Monoclinic TiMoReSe6 from first principles

This crystal was derived from TiMoReS6 (Cm; itself made from MoS2 by substitution) by replacing S by Se.

Structure relaxed by r2SCAN+rVV10 in the program VASP. Relaxed separately: rev-vdW-DF2 (Quantum ESPRESSO).

Computing times, on virtual CPUs of a shared Intel Xeon server
Method | k-points | One run
r2SCAN+rVV10 (VASP) | 11×5×11 | not given
rev-vdW-DF2 (Quantum ESPRESSO) | 11×5×11 | 8.2 min on 16 CPUs
One run is the wall time to compute the 9-atom cell from scratch, at fixed geometry with those k-points, plus any analysis of its bands, orbitals and charges, which differs between methods.

The density of states is a broadened average over interpolated bands, and can be 20% or more from the value at the Fermi level itself.

Property | r2SCAN+rVV10 | rev-vdW-DF2
Formation energy (eV/atom) | −0.777 | −0.694
Volume per atom (Å³) | 20.84 | 20.64
Density of states at E_F (states/eV per atom) | 0.23 | 0.27

It has no band gap in r2SCAN+rVV10, and the states at the Fermi level are mainly Ti d and Mo d.

Monoclinic, Cm (No. 8), with a = 16.158 Å, b = 3.337 Å, c = 7.495 Å, β = 111.8°
Se 2a (0.3903, 0, 0.033), 2a (0.5024, 0, 0.751), 2a (0.7237, 0, 0.698), 2a (0.8343, 0, 0.415), 2a (0.0527, 0, 0.360), 2a (0.1650, 0, 0.076)
Ti 2a (0.6639, 0, 0.327)
Mo 2a (0.3369, 0, 0.672)
Re 2a (0.9989, 0, 0.998)